Fe4CoPtNi2 (P4mm)

The starting structure is that of CoFe (Pm-3m), with 1/2 of the Co replaced by Ni and 1/4 of the Co replaced by Pt in one ordered arrangement.

Method
We optimised the atoms and lattice with plane-wave PBE in VASP, keeping the symmetry. For comparison we relaxed it with the machine-learned potential PET-OMat-S.

Computing times, on virtual CPUs of a shared server
Method | k-points | One run
PBE (VASP) | 12×12×4 | 3.5 min on 6 CPUs
PET-OMat-S | n/a | under 1 s on 1 CPU
One run is the wall time to compute the 8-atom cell from scratch, at fixed geometry with those k-points, plus any analysis of its bands, orbitals and charges, which differs between methods.

A machine-learned potential finds that this structure, once disturbed, distorts and gains at least 27 meV per atom. The density of states is a broadened average over interpolated bands, and can be 20% or more from the value at the Fermi level itself. Bulk Fe4CoPtNi2 was computed with parallel spins. At its relaxed geometry under PBE, the lower of two antiparallel starts ends within 15 meV per magnetic atom, so the true order is left open.

Structure
data_Fe4CoPtNi2
_symmetry_space_group_name_H-M 'P4mm'
_symmetry_Int_Tables_number 99
_cell_length_a 3.015
_cell_length_b 3.015
_cell_length_c 10.744
_cell_angle_alpha 90
_cell_angle_beta 90
_cell_angle_gamma 90
loop_
_atom_site_label
_atom_site_fract_x
_atom_site_fract_y
_atom_site_fract_z
Fe1 0 0 0.9776
Fe2 0 0 0.2693
Fe3 0 0 0.5081
Fe4 0 0 0.7449
Co1 0.5 0.5 0.3854
Ni1 0.5 0.5 0.6279
Ni2 0.5 0.5 0.8647
Pt1 0.5 0.5 0.1221

Properties
Property | PBE | PET-OMat-S
Formation energy (eV/atom) | −0.004 | −0.018
Spin moment per atom (μB) | 1.83 | n/a
Volume per atom (Å³) | 12.21 | 12.16
Density of states at E_F (states/eV per atom) | 1.13 | n/a

It has no band gap in PBE, and the states at the Fermi level are mainly Fe d and Ni d.

Stability
At 0 K, PET-OMat-S finds it unstable against strain.